Relaxed structures: Si3N4

The crystal structure of Si3N4 at 4 GPa was changed from I-43d to Fd-3m, P63 or P63/m. The composition was held, and the atoms and the lattice relaxed at 4 GPa within each structure's symmetry.

Si3N4 (Fd-3m), at 4 GPa, relaxed in PBEsol (Quantum ESPRESSO):
{"group": "Fd-3m", "origin": 2, "cell": {"a": 7.713}, "sites": [["N", "32e", 0.0074, 0.0074, 0.2426], ["Si", "8b", 0.125, 0.125, 0.625], ["Si", "16c", 0, 0, 0]]}
